Relaxed structures: Ba2NiMoO6

In Ba2NiMoO6, every Ni atom was replaced by Fe or Co. Each began in the structure of Ba2NiMoO6, and the atoms and the lattice relaxed within its symmetry.

Ba2NiMoO6 (Fm-3m), spin-polarized, relaxed in LAK (VASP):
{"group": "Fm-3m", "cell": {"a": 8.144}, "sites": [["Ba", "8c", 0.25, 0.25, 0.25], ["Mo", "4b", 0, 0, 0.5], ["Ni", "4a", 0, 0, 0], ["O", "24e", 0, 0, 0.2615]]}

Ba2CoMoO6 (Fm-3m), spin-polarized, relaxed in LAK (VASP):
{"group": "Fm-3m", "cell": {"a": 8.148}, "sites": [["Ba", "8c", 0.25, 0.25, 0.25], ["Co", "4a", 0, 0, 0], ["Mo", "4b", 0, 0, 0.5], ["O", "24e", 0, 0, 0.2606]]}
